Relaxed structures: CaBr2

Films of CaBr2 with (001) faces were cut to different thicknesses. Each has the bulk's composition, and bare surfaces. The in-plane lattice was held at the bulk's, and all atoms relaxed.

CaBr2 (P42/mnm), relaxed in PBEsol (SIESTA):
{"group": "P4_2/mnm", "cell": {"a": 6.706, "c": 4.362}, "sites": [["Br", "4f", 0.1969, 0.8031, 0.5], ["Ca", "2a", 0, 0, 0]]}

The (001) surface of CaBr2 (P42/mnm), 4.4 Å film, relaxed in r2SCAN (our DFT code):
6
Lattice="6.8097 0 0 0 6.8097 0 0 0 15.1977" pbc="T T F"
Br 5.107 1.702 6.194
Br 1.702 5.107 6.194
Ca 0 0 7.599
Ca 3.405 3.405 7.599
Br 1.702 1.702 9.004
Br 5.107 5.107 9.004

The (001) surface of CaBr2 (P42/mnm), 4.4 Å film, relaxed in PBE (our DFT code):
6
Lattice="6.8674 0 0 0 6.8674 0 0 0 15.1977" pbc="T T F"
Br 5.151 1.717 6.199
Br 1.717 5.151 6.199
Ca 0 0 7.599
Ca 3.434 3.434 7.599
Br 1.717 1.717 8.999
Br 5.151 5.151 8.999

The (001) surface of CaBr2 (P42/mnm), 4.4 Å film, relaxed in PBEsol (SIESTA):
6
Lattice="6.7069 0 0 0 6.7069 0 0 0 15.1977" pbc="T T F"
Br 5.03 1.677 6.164
Br 1.677 5.03 6.164
Ca 0 0 7.599
Ca 3.353 3.353 7.599
Br 1.677 1.677 9.033
Br 5.03 5.03 9.033

The (001) surface of CaBr2 (P42/mnm), 6.6 Å film, relaxed in r2SCAN (our DFT code):
9
Lattice="6.8097 0 0 0 6.8097 0 0 0 17.3954" pbc="T T F"
Br 5.375 1.435 6.498
Br 1.435 5.375 6.498
Ca 3.405 3.405 6.714
Ca 0 0 8.698
Br 2.016 2.016 8.698
Br 4.793 4.793 8.698
Ca 3.405 3.405 10.682
Br 5.375 1.435 10.897
Br 1.435 5.375 10.897

The (001) surface of CaBr2 (P42/mnm), 6.6 Å film, relaxed in PBE (our DFT code):
9
Lattice="6.8674 0 0 0 6.8674 0 0 0 17.3954" pbc="T T F"
Br 5.409 1.458 6.479
Br 1.458 5.409 6.479
Ca 3.434 3.434 6.719
Ca 0 0 8.698
Br 2.031 2.031 8.698
Br 4.836 4.836 8.698
Ca 3.434 3.434 10.677
Br 5.409 1.458 10.916
Br 1.458 5.409 10.916

The (001) surface of CaBr2 (P42/mnm), 6.6 Å film, relaxed in PBEsol (SIESTA):
9
Lattice="6.7069 0 0 0 6.7069 0 0 0 17.3954" pbc="T T F"
Br 5.312 1.395 6.488
Br 1.395 5.312 6.488
Ca 3.353 3.353 6.707
Ca 0 0 8.698
Br 1.997 1.997 8.698
Br 4.71 4.71 8.698
Ca 3.353 3.353 10.688
Br 5.312 1.395 10.908
Br 1.395 5.312 10.908

The (001) surface of CaBr2 (P42/mnm), 8.8 Å film, relaxed in r2SCAN (our DFT code):
12
Lattice="6.8097 0 0 0 6.8097 0 0 0 19.5931" pbc="T T F"
Br 5.339 1.471 6.38
Br 1.471 5.339 6.38
Ca 3.405 3.405 6.981
Ca 0 0 8.361
Br 2.017 2.017 8.937
Br 4.793 4.793 8.937
Br 5.421 1.388 10.656
Br 1.388 5.421 10.656
Ca 3.405 3.405 11.232
Ca 0 0 12.612
Br 1.934 1.934 13.213
Br 4.876 4.876 13.213

The (001) surface of CaBr2 (P42/mnm), 8.8 Å film, relaxed in PBE (our DFT code):
12
Lattice="6.8674 0 0 0 6.8674 0 0 0 19.5931" pbc="T T F"
Br 5.371 1.496 6.349
Br 1.496 5.371 6.349
Ca 3.434 3.434 7
Ca 0 0 8.318
Br 2.03 2.03 8.941
Br 4.837 4.837 8.941
Br 5.464 1.404 10.652
Br 1.404 5.464 10.652
Ca 3.434 3.434 11.275
Ca 0 0 12.593
Br 1.937 1.937 13.244
Br 4.93 4.93 13.244

The (001) surface of CaBr2 (P42/mnm), 8.8 Å film, relaxed in PBEsol (SIESTA):
12
Lattice="6.7069 0 0 0 6.7069 0 0 0 19.5931" pbc="T T F"
Br 5.268 1.438 6.352
Br 1.438 5.268 6.352
Ca 3.353 3.353 7.009
Ca 0 0 8.339
Br 1.991 1.991 8.974
Br 4.715 4.715 8.974
Br 5.345 1.362 10.619
Br 1.362 5.345 10.619
Ca 3.353 3.353 11.254
Ca 0 0 12.584
Br 1.915 1.915 13.241
Br 4.792 4.792 13.241

The (001) surface of CaBr2 (P42/mnm), 11.0 Å film, relaxed in r2SCAN (our DFT code):
15
Lattice="6.8097 0 0 0 6.8097 0 0 0 21.7908" pbc="T T F"
Br 5.367 1.443 6.469
Br 1.443 5.367 6.469
Ca 3.405 3.405 6.816
Ca 0 0 8.573
Br 2.026 2.026 8.794
Br 4.784 4.784 8.794
Br 5.48 1.33 10.895
Ca 3.405 3.405 10.895
Br 1.33 5.48 10.895
Br 2.026 2.026 12.997
Br 4.784 4.784 12.997
Ca 0 0 13.218
Ca 3.405 3.405 14.974
Br 5.367 1.443 15.322
Br 1.443 5.367 15.322

The (001) surface of CaBr2 (P42/mnm), 11.0 Å film, relaxed in PBE (our DFT code):
15
Lattice="6.8674 0 0 0 6.8674 0 0 0 21.7908" pbc="T T F"
Br 5.402 1.466 6.432
Br 1.466 5.402 6.432
Ca 3.434 3.434 6.81
Ca 0 0 8.543
Br 2.044 2.044 8.782
Br 4.823 4.823 8.782
Br 5.533 1.334 10.895
Ca 3.434 3.434 10.895
Br 1.334 5.533 10.895
Br 2.044 2.044 13.009
Br 4.823 4.823 13.009
Ca 0 0 13.248
Ca 3.434 3.434 14.981
Br 5.402 1.466 15.359
Br 1.466 5.402 15.359

The (001) surface of CaBr2 (P42/mnm), 11.0 Å film, relaxed in PBEsol (SIESTA):
15
Lattice="6.7069 0 0 0 6.7069 0 0 0 21.7908" pbc="T T F"
Br 5.303 1.404 6.451
Br 1.404 5.303 6.451
Ca 3.353 3.353 6.816
Ca 0 0 8.571
Br 2.003 2.003 8.801
Br 4.704 4.704 8.801
Br 5.408 1.299 10.895
Ca 3.353 3.353 10.895
Br 1.299 5.408 10.895
Br 2.003 2.003 12.99
Br 4.704 4.704 12.99
Ca 0 0 13.22
Ca 3.353 3.353 14.975
Br 5.303 1.404 15.34
Br 1.404 5.303 15.34
